Relaxed structures: TaB2

The amount of Al in TaB2 was varied, by putting it in place of one Ta atom in cells of 54, 24 and 12 atoms. In each cell the atoms and the lattice relaxed.

TaB2 (P6/mmm), relaxed in AM05 (Quantum ESPRESSO):
{"group": "P6/mmm", "cell": {"a": 3.083, "c": 3.27}, "sites": [["B", "2d", "1/3", "2/3", 0.5], ["Ta", "1a", 0, 0, 0]]}

TaB2 (P6/mmm), relaxed in vdW-DF2 (VASP):
{"group": "P6/mmm", "cell": {"a": 3.1, "c": 3.458}, "sites": [["B", "2d", "1/3", "2/3", 0.5], ["Ta", "1a", 0, 0, 0]]}

TaB2 (P6/mmm), relaxed in rev-vdW-DF2 (CP2K):
{"group": "P6/mmm", "cell": {"a": 3.086, "c": 3.314}, "sites": [["B", "2d", "1/3", "2/3", 0.5], ["Ta", "1a", 0, 0, 0]]}

Al substituting for Ta in TaB2 (P6/mmm), 5.56% Al, relaxed in r2SCAN (our DFT code):
{"group": "R-3m", "cell": {"a": 9.236, "c": 19.916}, "sites": [["Al", "3a", 0, 0, 0], ["B", "18h", 0.1095, 0.5547, 0.4163], ["B", "18h", 0.1095, 0.2191, 0.918], ["B", "18h", 0.1096, 0.2193, 0.0824], ["B", "18h", 0.1101, 0.555, 0.2503], ["B", "18h", 0.1105, 0.5552, 0.9166], ["B", "18h", 0.111, 0.2221, 0.4172], ["Ta", "3b", 0, 0, 0.5], ["Ta", "6c", 0, 0, 0.1693], ["Ta", "6c", 0, 0, 0.3332], ["Ta", "18f", 0, 0.3348, 0], ["Ta", "18g", 0, 0.3328, 0.5]]}

Al substituting for Ta in TaB2 (P6/mmm), 5.56% Al, relaxed in PBEsol (our DFT code):
{"group": "R-3m", "cell": {"a": 9.225, "c": 19.779}, "sites": [["Al", "3a", 0, 0, 0], ["B", "18h", 0.1096, 0.5548, 0.4163], ["B", "18h", 0.1097, 0.2193, 0.9179], ["B", "18h", 0.1098, 0.2195, 0.0825], ["B", "18h", 0.1101, 0.5551, 0.2503], ["B", "18h", 0.1106, 0.5553, 0.9166], ["B", "18h", 0.1111, 0.2221, 0.4172], ["Ta", "3b", 0, 0, 0.5], ["Ta", "6c", 0, 0, 0.1689], ["Ta", "6c", 0, 0, 0.3333], ["Ta", "18f", 0, 0.3347, 0], ["Ta", "18g", 0, 0.3329, 0.5]]}

Al substituting for Ta in TaB2 (P6/mmm), 5.56% Al, relaxed in vdW-DF2 (VASP):
{"group": "R-3m", "cell": {"a": 9.255, "c": 20.896}, "sites": [["Al", "3a", 0, 0, 0], ["B", "18h", 0.1096, 0.5548, 0.4166], ["B", "18h", 0.1098, 0.2195, 0.9181], ["B", "18h", 0.1098, 0.2196, 0.0823], ["B", "18h", 0.1102, 0.5551, 0.2502], ["B", "18h", 0.1107, 0.5553, 0.9165], ["B", "18h", 0.111, 0.2221, 0.4172], ["Ta", "3b", 0, 0, 0.5], ["Ta", "6c", 0, 0, 0.1683], ["Ta", "6c", 0, 0, 0.3334], ["Ta", "18f", 0, 0.3349, 0], ["Ta", "18g", 0, 0.3323, 0.5]]}

Al substituting for Ta in TaB2 (P6/mmm), 5.56% Al, relaxed in HSE06 (our DFT code):
{"group": "R-3m", "cell": {"a": 9.224, "c": 19.869}, "sites": [["Al", "3a", 0, 0, 0], ["B", "18h", 0.1095, 0.5547, 0.4163], ["B", "18h", 0.1096, 0.2192, 0.918], ["B", "18h", 0.1097, 0.2194, 0.0824], ["B", "18h", 0.1101, 0.5551, 0.2504], ["B", "18h", 0.1105, 0.5552, 0.9166], ["B", "18h", 0.111, 0.2221, 0.4172], ["Ta", "3b", 0, 0, 0.5], ["Ta", "6c", 0, 0, 0.1693], ["Ta", "6c", 0, 0, 0.3332], ["Ta", "18f", 0, 0.3349, 0], ["Ta", "18g", 0, 0.3327, 0.5]]}

Al substituting for Ta in TaB2 (P6/mmm), 5.56% Al, relaxed in HISS (our DFT code):
{"group": "R-3m", "cell": {"a": 9.187, "c": 19.81}, "sites": [["Al", "3a", 0, 0, 0], ["B", "18h", 0.1094, 0.5547, 0.4163], ["B", "18h", 0.1096, 0.2192, 0.918], ["B", "18h", 0.1097, 0.2194, 0.0824], ["B", "18h", 0.1101, 0.5551, 0.2504], ["B", "18h", 0.1104, 0.5552, 0.9165], ["B", "18h", 0.111, 0.2221, 0.4172], ["Ta", "3b", 0, 0, 0.5], ["Ta", "6c", 0, 0, 0.1694], ["Ta", "6c", 0, 0, 0.333], ["Ta", "18f", 0, 0.3349, 0], ["Ta", "18g", 0, 0.3327, 0.5]]}

Al substituting for Ta in TaB2 (P6/mmm), 12.5% Al, relaxed in r2SCAN (our DFT code):
{"group": "P6/mmm", "cell": {"a": 6.131, "c": 6.66}, "sites": [["Al", "1a", 0, 0, 0], ["B", "4h", "1/3", "2/3", 0.2491], ["B", "12o", 0.1649, 0.3299, 0.2473], ["Ta", "1b", 0, 0, 0.5], ["Ta", "3f", 0, 0.5, 0], ["Ta", "3g", 0, 0.5, 0.5]]}

Al substituting for Ta in TaB2 (P6/mmm), 12.5% Al, relaxed in PBEsol (our DFT code):
{"group": "P6/mmm", "cell": {"a": 6.127, "c": 6.609}, "sites": [["Al", "1a", 0, 0, 0], ["B", "4h", "1/3", "2/3", 0.249], ["B", "12o", 0.1651, 0.3301, 0.2476], ["Ta", "1b", 0, 0, 0.5], ["Ta", "3f", 0, 0.5, 0], ["Ta", "3g", 0, 0.5, 0.5]]}

Al substituting for Ta in TaB2 (P6/mmm), 12.5% Al, relaxed in vdW-DF2 (VASP):
{"group": "P6/mmm", "cell": {"a": 6.137, "c": 7.006}, "sites": [["Al", "1a", 0, 0, 0], ["B", "4h", "1/3", "2/3", 0.2501], ["B", "12o", 0.1653, 0.3306, 0.2476], ["Ta", "1b", 0, 0, 0.5], ["Ta", "3f", 0, 0.5, 0], ["Ta", "3g", 0, 0.5, 0.5]]}

Al substituting for Ta in TaB2 (P6/mmm), 12.5% Al, relaxed in HSE06 (our DFT code):
{"group": "P6/mmm", "cell": {"a": 6.125, "c": 6.639}, "sites": [["Al", "1a", 0, 0, 0], ["B", "4h", "1/3", "2/3", 0.249], ["B", "12o", 0.165, 0.3299, 0.2473], ["Ta", "1b", 0, 0, 0.5], ["Ta", "3f", 0, 0.5, 0], ["Ta", "3g", 0, 0.5, 0.5]]}

Al substituting for Ta in TaB2 (P6/mmm), 12.5% Al, relaxed in HISS (our DFT code):
{"group": "P6/mmm", "cell": {"a": 6.099, "c": 6.623}, "sites": [["Al", "1a", 0, 0, 0], ["B", "4h", "1/3", "2/3", 0.2491], ["B", "12o", 0.165, 0.33, 0.2472], ["Ta", "1b", 0, 0, 0.5], ["Ta", "3f", 0, 0.5, 0], ["Ta", "3g", 0, 0.5, 0.5]]}

Al substituting for Ta in TaB2 (P6/mmm), 25% Al, relaxed in r2SCAN (our DFT code):
{"group": "Fmmm", "cell": {"a": 6.048, "b": 6.775, "c": 10.517}, "sites": [["Al", "4a", 0, 0, 0], ["B", "16j", 0.25, 0.25, 0.0825], ["B", "16m", 0, 0.2469, 0.1648], ["Ta", "4b", 0, 0, 0.5], ["Ta", "8d", 0.25, 0, 0.25]]}

Al substituting for Ta in TaB2 (P6/mmm), 25% Al, relaxed in PBEsol (our DFT code):
{"group": "Fmmm", "cell": {"a": 6.049, "b": 6.711, "c": 10.522}, "sites": [["Al", "4a", 0, 0, 0], ["B", "16j", 0.25, 0.25, 0.0825], ["B", "16m", 0, 0.2474, 0.1649], ["Ta", "4b", 0, 0, 0.5], ["Ta", "8d", 0.25, 0, 0.25]]}

Al substituting for Ta in TaB2 (P6/mmm), 25% Al, relaxed in AM05 (Quantum ESPRESSO):
{"group": "Fmmm", "cell": {"a": 6.044, "b": 6.685, "c": 10.51}, "sites": [["Al", "4a", 0, 0, 0], ["B", "16j", 0.25, 0.25, 0.0825], ["B", "16m", 0, 0.2475, 0.165], ["Ta", "4b", 0, 0, 0.5], ["Ta", "8d", 0.25, 0, 0.25]]}

Al substituting for Ta in TaB2 (P6/mmm), 25% Al, relaxed in vdW-DF2 (VASP):
{"group": "Fmmm", "cell": {"a": 6.07, "b": 7.081, "c": 10.558}, "sites": [["Al", "4a", 0, 0, 0], ["B", "16j", 0.25, 0.25, 0.0827], ["B", "16m", 0, 0.2466, 0.1651], ["Ta", "4b", 0, 0, 0.5], ["Ta", "8d", 0.25, 0, 0.25]]}

Al substituting for Ta in TaB2 (P6/mmm), 25% Al, relaxed in LAK (VASP):
{"group": "Fmmm", "cell": {"a": 6.066, "b": 6.863, "c": 10.534}, "sites": [["Al", "4a", 0, 0, 0], ["B", "16j", 0.25, 0.25, 0.0825], ["B", "16m", 0, 0.2462, 0.1647], ["Ta", "4b", 0, 0, 0.5], ["Ta", "8d", 0.25, 0, 0.25]]}

Al substituting for Ta in TaB2 (P6/mmm), 25% Al, relaxed in HSE06 (our DFT code):
{"group": "Fmmm", "cell": {"a": 6.04, "b": 6.761, "c": 10.502}, "sites": [["Al", "4a", 0, 0, 0], ["B", "16j", 0.25, 0.25, 0.0826], ["B", "16m", 0, 0.2465, 0.1648], ["Ta", "4b", 0, 0, 0.5], ["Ta", "8d", 0.25, 0, 0.25]]}

Al substituting for Ta in TaB2 (P6/mmm), 25% Al, relaxed in HISS (our DFT code):
{"group": "Fmmm", "cell": {"a": 6.019, "b": 6.742, "c": 10.451}, "sites": [["Al", "4a", 0, 0, 0], ["B", "16j", 0.25, 0.25, 0.0826], ["B", "16m", 0, 0.2463, 0.1648], ["Ta", "4b", 0, 0, 0.5], ["Ta", "8d", 0.25, 0, 0.25]]}

Al substituting for Ta in TaB2 (P6/mmm), 25% Al, relaxed in rev-vdW-DF2 (CP2K):
{"group": "Fmmm", "cell": {"a": 6.049, "b": 6.789, "c": 10.514}, "sites": [["Al", "4a", 0, 0, 0], ["B", "16j", 0.25, 0.25, 0.0826], ["B", "16m", 0, 0.2472, 0.165], ["Ta", "4b", 0, 0, 0.5], ["Ta", "8d", 0.25, 0, 0.25]]}
